Sm2Ru15Co2 (R-3m)

The starting structure is that of Nd2Fe15Co2 (R-3m), with Nd replaced by Sm, and Fe replaced by Ru.

Method
VASP relaxed the atoms and the lattice in PBE, with PBE PAW potentials (Co, Ru_pv, Sm_3), a 520 eV cutoff, Gaussian smearing of 0.1 eV and 4×4×4 k-points along the computed cell's own vectors. The spins are collinear and spin–orbit coupling is left out, so no moment has an orbital part. An atom's moment is the part within a sphere round it, so the atoms' moments needn't add up to the cell's. In a test, such moments on V to Ni lay typically 0.2 to 0.4 μB from measured ordered moments. In a test, a search of spin orders like the one below ended with antiparallel spins for three in four known antiferromagnets, and with parallel ones for seven in eight ferromagnets.

Computing times, on virtual CPUs of a shared server
Method | k-points | Work | Runs | Total CPU time
PBE (VASP) | 4×4×4 | 1 cell of 19 atoms, relaxed | 5 | 1.9 h
A total includes any relaxation, mostly from another method's geometry, and further runs for band edges, spin states, other properties or references, whose cells and meshes can differ.

The 4f electrons of Sm are frozen in the core, as in Sm³⁺, so no computed moment includes theirs. By Hund's rules the free ion has 0.71 μB, from spin and orbit together, and a crystal's field can lower that. The PBE formation energy is against the pure elements, each relaxed by the same method, and has no fitted corrections. In a test on known compounds, such values lay typically 0.05 eV per atom from measured enthalpies, and over 0.18 in one case of ten.

Structure
The crystal is trigonal (R-3m). Its 19-atom cell in JSON:
{"lattice_angstrom": [[4.4796, 2.5863, 4.2908], [-4.4796, 2.5863, 4.2908], [0.0, -5.1726, 4.2908]], "species": ["Co", "Co", "Ru", "Ru", "Ru", "Ru", "Ru", "Ru", "Ru", "Ru", "Ru", "Ru", "Ru", "Ru", "Ru", "Ru", "Ru", "Sm", "Sm"], "fractional": [[0.8988, 0.8988, 0.8988], [0.1012, 0.1012, 0.1012], [0.0, 0.0, 0.5], [0.0, 0.5, 0.0], [0.5, 0.0, 0.0], [0.2838, 0.7162, 0.0], [0.7162, 0.0, 0.2838], [0.0, 0.2838, 0.7162], [0.2838, 0.0, 0.7162], [0.0, 0.7162, 0.2838], [0.7162, 0.2838, 0.0], [0.3561, 0.3561, 0.8576], [0.3561, 0.8576, 0.3561], [0.8576, 0.3561, 0.3561], [0.6439, 0.6439, 0.1424], [0.6439, 0.1424, 0.6439], [0.1424, 0.6439, 0.6439], [0.6562, 0.6562, 0.6562], [0.3438, 0.3438, 0.3438]]}

Spin moments in μB, without the 4f electrons of Sm, in the same order of atoms:
PBE: 1.68 1.68 0.14 0.14 0.14 0.02 0.02 0.02 0.02 0.02 0.02 0.18 0.18 0.18 0.18 0.18 0.18 −0.01 −0.01

Results
Property | Method and value
Net spin moment of the 19-atom cell, without the 4f electrons of Sm | PBE gives 4.97 μB
Formation energy | PBE gives 0.128 eV/atom
Volume | PBE gives 15.70 Å³ per atom

In PBE the state given has parallel spins, and no gap or one of under 0.1 eV. Its spins started with sizes of 2.5 μB on Co. The crystal was first relaxed from a start with parallel spins, and one other pattern of signs was then tried at that geometry. The first state is the one given. The other had antiparallel spins that cancel, and lay 53 meV per atom of Co above it. An order that wasn't tried may lie lower. The relaxation kept the symmetry of the atoms and their starting spins. Any distortions of under 0.02 Å were then averaged out.

As the formation energy is positive, the crystal is unstable against its elements in this method.